Relaxed structures: Ga4TeS3

In Ga4TeS3, one Te atom in 4 was replaced by As, Se or Bi. All runs used one cell of 32 atoms, in which the atoms and the lattice relaxed.

Ga4TeS3 (Cm), relaxed in r2SCAN+rVV10+SOC:
{"group": "Cm", "cell": {"a": 16.293, "b": 3.725, "c": 6.403, "beta": 97.44}, "sites": [["Ga", "2a", 0.0778, 0.5, 0.527], ["Ga", "2a", 0.0784, 0, 0.0276], ["Ga", "2a", 0.4275, 0, 0.4821], ["Ga", "2a", 0.4285, 0.5, 0.9673], ["S", "2a", 0.1409, 0, 0.3824], ["S", "2a", 0.1412, 0.5, 0.8811], ["S", "2a", 0.366, 0.5, 0.6218], ["Te", "2a", 0.34, 0, 0.1107]]}

As substituting for Te in Ga4TeS3 (Cm), 1 in 4, relaxed in r2SCAN+D3(BJ):
32
Lattice="-7.1175 1.8597 -6.3033 7.9528 5.5492 -0.0607 0.8485 -7.4071 -6.3601" pbc="T T T"
Te -0.974 -1.862 -12.008
S 3.671 0.003 -10.297
S -4.309 -1.846 -10.239
Ga 0.092 -1.833 -9.636
Ga 0.092 1.848 -9.645
Ga 2.506 -1.841 -9.38
Ga 2.506 1.846 -9.38
S -1 -3.701 -8.771
S -1.024 0.012 -8.744
S 3.222 -1.848 -7.126
S -4.71 0.009 -7.059
S 3.204 1.852 -7.124
Ga -0.276 -3.695 -6.592
Ga 7.695 -1.868 -6.646
Ga -0.358 0.128 -6.522
Ga -0.35 3.579 -6.524
Ga 2.108 -3.711 -6.192
Ga 2.049 -0.007 -6.199
Ga 2.059 3.718 -6.201
Ga -5.835 1.862 -6.127
Te 6.133 -0.011 -5.713
Te -1.819 -1.842 -5.637
As -1.733 1.856 -5.623
S 2.78 0.004 -3.944
S 2.778 3.707 -3.943
Ga -0.787 1.854 -3.423
Ga -0.743 -1.866 -3.268
Ga 1.67 -1.853 -3.005
Ga 1.625 1.854 -3.008
S -1.837 0 -2.404
S 6.102 1.831 -2.442
S 2.407 1.849 -0.763

As substituting for Te in Ga4TeS3 (Cm), 1 in 4, relaxed in rVV10:
32
Lattice="-7.1222 1.9024 -6.4194 7.974 5.6673 -0.0823 0.8664 -7.5638 -6.493" pbc="T T T"
Te -0.988 -1.893 -12.26
S 3.747 0.005 -10.516
S -4.256 -1.882 -10.438
Ga 0.101 1.892 -9.855
Ga 0.102 -1.867 -9.841
Ga 2.562 -1.883 -9.578
Ga 2.561 1.888 -9.577
S -1.013 -3.773 -8.954
S -1.035 0.018 -8.928
S 3.283 -1.889 -7.277
S 3.267 1.892 -7.275
S -4.67 0.013 -7.189
Ga 7.715 -1.905 -6.806
Ga -0.281 -3.773 -6.732
Ga -0.375 0.142 -6.658
Ga -0.368 3.654 -6.664
Ga 2.147 -3.79 -6.322
Ga 2.079 -0.008 -6.331
Ga 2.09 3.796 -6.334
Ga -5.814 1.904 -6.237
Te 6.121 -0.009 -5.853
Te -1.853 -1.881 -5.753
As -1.798 1.9 -5.748
S 2.841 0.003 -4.029
S 2.836 3.786 -4.029
Ga -0.808 1.896 -3.506
Ga -0.75 -1.904 -3.34
Ga 1.711 -1.889 -3.07
Ga 1.654 1.893 -3.074
S -1.865 0 -2.452
S 6.096 1.872 -2.513
S 2.45 1.887 -0.777

As substituting for Te in Ga4TeS3 (Cm), 1 in 4, relaxed in HSE06+D3(BJ):
32
Lattice="-6.9332 1.8479 -6.2551 7.7523 5.5141 -0.0662 0.8324 -7.3611 -6.3184" pbc="T T T"
Te -0.978 -1.846 -11.928
S -4.139 -1.835 -10.163
S 3.646 0.004 -10.227
Ga 0.064 -1.82 -9.563
Ga 0.064 1.835 -9.574
Ga 2.481 -1.829 -9.315
Ga 2.48 1.833 -9.312
S -1.04 -3.677 -8.715
S -1.066 0.01 -8.69
S 3.205 -1.833 -7.077
S 3.193 1.841 -7.074
S -4.521 0.007 -7.001
Ga -0.279 -3.679 -6.557
Ga 7.495 -1.852 -6.618
Ga -0.374 0.132 -6.484
Ga -0.366 3.55 -6.487
Ga 2.102 -3.691 -6.155
Ga 2.031 -0.003 -6.159
Ga 2.043 3.692 -6.162
Ga -5.638 1.853 -6.081
Te 5.937 -0.013 -5.68
Te -1.809 -1.837 -5.597
As -1.766 1.843 -5.59
S 2.764 0.005 -3.917
S 2.761 3.683 -3.917
Ga -0.809 1.842 -3.401
Ga -0.755 -1.856 -3.236
Ga 1.661 -1.841 -2.979
Ga 1.606 1.842 -2.987
S -1.862 -0.001 -2.389
S 5.877 1.819 -2.436
S 2.416 1.838 -0.766

Se substituting for Te in Ga4TeS3 (Cm), 1 in 4, relaxed in r2SCAN+D3(BJ):
32
Lattice="-7.286 1.8503 -6.3122 8.1034 5.5467 -0.0111 0.8191 -7.3967 -6.3226" pbc="T T T"
Te -1.072 -1.875 -11.942
S -4.501 -1.849 -10.232
S 3.621 0 -10.245
Ga 0.044 -1.829 -9.587
Ga 0.055 1.846 -9.586
Ga 2.461 -1.84 -9.323
Ga 2.466 1.843 -9.322
S -1.072 -3.709 -8.75
S -1.079 0.019 -8.675
S 3.202 -1.844 -7.082
S -4.884 0 -7.066
S 3.226 1.849 -7.084
Ga -0.339 -3.69 -6.555
Ga 7.769 -1.861 -6.563
Ga -0.326 0.047 -6.488
Ga -0.321 3.656 -6.487
Ga 2.053 -3.699 -6.164
Ga 2.071 0.008 -6.147
Ga -6.044 1.844 -6.15
Ga 2.079 3.696 -6.149
Te -1.885 -1.823 -5.613
Te 6.223 -0.002 -5.627
Se -1.66 1.852 -5.583
S 2.803 -0.007 -3.904
S 2.803 3.705 -3.902
Ga -0.771 -1.865 -3.257
Ga -0.749 1.85 -3.322
Ga 1.643 -1.852 -2.988
Ga 1.656 1.848 -2.996
S -1.892 0.014 -2.424
S 6.213 1.827 -2.363
S 2.39 1.845 -0.758

Se substituting for Te in Ga4TeS3 (Cm), 1 in 4, relaxed in rVV10:
32
Lattice="-7.25 1.8895 -6.4278 8.082 5.6672 -0.0317 0.8324 -7.5566 -6.4593" pbc="T T T"
Te -1.091 -1.913 -12.198
S 3.694 0.001 -10.466
S -4.414 -1.89 -10.434
Ga 0.048 -1.868 -9.797
Ga 0.058 1.885 -9.796
Ga 2.508 -1.877 -9.524
Ga 2.514 1.882 -9.523
S -1.089 -3.786 -8.936
S -1.096 0.02 -8.862
S 3.254 -1.882 -7.235
S -4.804 -0.003 -7.198
S 3.277 1.889 -7.237
Ga -0.349 -3.772 -6.697
Ga 7.746 -1.9 -6.723
Ga -0.342 0.047 -6.629
Ga -0.336 3.735 -6.628
Ga 2.086 -3.781 -6.298
Ga 2.098 0.009 -6.28
Ga -5.979 1.884 -6.26
Ga 2.107 3.776 -6.282
Te 6.169 -0.004 -5.767
Te -1.919 -1.865 -5.731
Se -1.703 1.892 -5.702
S 2.85 -0.006 -3.99
S 2.85 3.785 -3.988
Ga -0.765 1.889 -3.394
Ga -0.782 -1.906 -3.329
Ga 1.676 -1.893 -3.051
Ga 1.685 1.888 -3.06
S -1.92 0.012 -2.47
S 6.162 1.866 -2.434
S 2.436 1.885 -0.778

Se substituting for Te in Ga4TeS3 (Cm), 1 in 4, relaxed in HSE06+D3(BJ):
32
Lattice="-7.0877 1.8356 -6.2606 7.8934 5.5082 -0.0215 0.8051 -7.3439 -6.2823" pbc="T T T"
Te -1.076 -1.857 -11.864
S -4.315 -1.836 -10.153
S 3.604 0 -10.177
Ga 0.021 -1.813 -9.517
Ga 0.035 1.831 -9.519
Ga 2.439 -1.823 -9.259
Ga 2.449 1.829 -9.257
S -1.11 -3.68 -8.696
S -1.117 0.02 -8.623
S 3.192 -1.827 -7.037
S -4.678 -0.004 -7.008
S 3.219 1.836 -7.038
Ga -0.339 -3.667 -6.523
Ga 7.562 -1.845 -6.54
Ga -0.339 0.053 -6.452
Ga -0.333 3.623 -6.451
Ga 2.051 -3.675 -6.129
Ga 2.058 0.012 -6.11
Ga -5.831 1.831 -6.101
Ga 2.068 3.668 -6.111
Te -1.875 -1.816 -5.574
Te 6.019 -0.002 -5.6
Se -1.684 1.839 -5.549
S 2.786 -0.006 -3.877
S 2.786 3.678 -3.874
Ga -0.772 1.836 -3.3
Ga -0.782 -1.855 -3.225
Ga 1.633 -1.84 -2.962
Ga 1.637 1.835 -2.975
S -1.915 0.011 -2.409
S 5.979 1.813 -2.361
S 2.402 1.831 -0.759

Bi substituting for Te in Ga4TeS3 (Cm), 1 in 4, relaxed in r2SCAN+D3(BJ):
32
Lattice="-7.4272 1.8245 -6.3971 8.2614 5.4677 -0.0122 0.8352 -7.2909 -6.4069" pbc="T T T"
Te -1.017 -1.947 -12.053
S -4.578 -1.81 -10.38
S 3.658 -0.006 -10.395
Ga 0.099 -1.847 -9.683
Ga 0.11 1.828 -9.724
Ga 2.514 -1.841 -9.453
Ga 2.529 1.834 -9.448
S -1.017 0.005 -8.818
S -1.046 -3.631 -8.747
S 3.273 -1.829 -7.198
S -5.026 0.007 -7.193
S 3.333 1.827 -7.216
Ga -0.295 -3.607 -6.584
Ga 7.945 -1.859 -6.6
Ga -0.249 0.189 -6.634
Ga -0.26 3.455 -6.636
Ga 2.144 0.021 -6.262
Ga 2.13 3.617 -6.258
Ga 2.103 -3.63 -6.229
Ga -6.187 1.818 -6.227
Te -1.85 -1.698 -5.655
Te 6.377 0.006 -5.663
Bi -2.224 1.82 -5.672
S 2.825 0.015 -3.991
S 2.825 3.629 -3.992
Ga -0.822 1.82 -3.378
Ga -0.742 -1.801 -3.282
Ga 1.674 -1.812 -3.064
Ga 1.598 1.821 -3.064
S 6.402 1.822 -2.422
S -1.889 -0.017 -2.346
S 2.371 1.822 -0.792

Bi substituting for Te in Ga4TeS3 (Cm), 1 in 4, relaxed in rVV10:
32
Lattice="-7.3854 1.862 -6.5184 8.2379 5.5917 -0.0359 0.8483 -7.4521 -6.5524" pbc="T T T"
Te -1.044 -1.99 -12.319
S -4.482 -1.851 -10.59
S 3.72 -0.007 -10.635
Ga 0.104 -1.888 -9.906
Ga 0.114 1.87 -9.949
Ga 2.565 -1.888 -9.67
Ga 2.578 1.878 -9.663
S -1.022 0.005 -9.015
S -1.056 -3.708 -8.937
S 3.338 -1.876 -7.365
S 3.394 1.868 -7.383
S -4.947 0.012 -7.336
Ga 7.895 -1.898 -6.772
Ga -0.249 0.191 -6.784
Ga -0.261 3.535 -6.784
Ga -0.299 -3.684 -6.73
Ga 2.145 -3.711 -6.368
Ga 2.191 0.016 -6.405
Ga 2.176 3.701 -6.398
Ga -6.143 1.856 -6.346
Te -1.887 -1.737 -5.779
Te 6.313 0.016 -5.812
Bi -2.269 1.859 -5.807
S 2.884 0.013 -4.083
S 2.886 3.707 -4.083
Ga -0.847 1.861 -3.462
Ga -0.756 -1.839 -3.36
Ga 1.706 -1.848 -3.139
Ga 1.626 1.86 -3.137
S 6.353 1.867 -2.495
S -1.923 -0.02 -2.395
S 2.408 1.856 -0.804

Bi substituting for Te in Ga4TeS3 (Cm), 1 in 4, relaxed in r2SCAN+rVV10+SOC:
32
Lattice="-7.4215 1.8242 -6.3911 8.2605 5.4814 -0.0144 0.8343 -7.3053 -6.4051" pbc="T T T"
Te -1.012 -1.939 -12.055
S -4.571 -1.82 -10.371
S 3.662 -0.007 -10.387
Ga 0.099 -1.847 -9.681
Ga 0.109 1.832 -9.72
Ga 2.515 -1.844 -9.447
Ga 2.529 1.836 -9.443
S -1.047 -3.639 -8.751
S -1.021 0.006 -8.816
S 3.277 -1.833 -7.192
S -5.015 0.001 -7.185
S 3.333 1.829 -7.209
Ga -0.292 -3.617 -6.585
Ga 7.948 -1.855 -6.603
Ga -0.255 0.182 -6.629
Ga -0.263 3.468 -6.629
Ga 2.143 0.019 -6.258
Ga 2.131 3.625 -6.254
Ga 2.108 -3.64 -6.228
Ga -6.176 1.818 -6.222
Te -1.848 -1.713 -5.658
Te 6.375 0.009 -5.67
Bi -2.227 1.824 -5.666
S 2.829 0.012 -3.986
S 2.83 3.637 -3.987
Ga -0.815 1.826 -3.37
Ga -0.743 -1.807 -3.283
Ga 1.674 -1.818 -3.06
Ga 1.61 1.825 -3.062
S -1.889 -0.015 -2.352
S 6.394 1.828 -2.424
S 2.383 1.824 -0.79

Bi substituting for Te in Ga4TeS3 (Cm), 1 in 4, relaxed in HSE06+D3(BJ):
32
Lattice="-7.2198 1.8019 -6.3436 8.045 5.422 -0.0224 0.8179 -7.2247 -6.3672" pbc="T T T"
Te -1.03 -1.945 -11.971
S -4.381 -1.8 -10.303
S 3.622 -0.008 -10.331
Ga 0.069 -1.835 -9.612
Ga 0.082 1.812 -9.65
Ga 2.486 -1.829 -9.387
Ga 2.504 1.82 -9.378
S -1.058 0.002 -8.758
S -1.091 -3.603 -8.687
S 3.275 -1.816 -7.157
S 3.341 1.81 -7.174
S -4.817 0.001 -7.145
Ga 7.709 -1.84 -6.575
Ga -0.244 0.193 -6.6
Ga -0.257 3.414 -6.599
Ga -0.305 -3.573 -6.546
Ga 2.094 -3.594 -6.193
Ga 2.148 0.02 -6.227
Ga -5.984 1.796 -6.183
Ga 2.131 3.58 -6.222
Te -1.847 -1.668 -5.616
Te 6.156 0.012 -5.628
Bi -2.216 1.8 -5.627
S 2.816 0.013 -3.965
S 2.821 3.594 -3.967
Ga -0.761 -1.783 -3.254
Ga -0.829 1.804 -3.346
Ga 1.657 -1.797 -3.045
Ga 1.592 1.805 -3.045
S 6.15 1.811 -2.414
S -1.922 -0.014 -2.331
S 2.376 1.805 -0.795
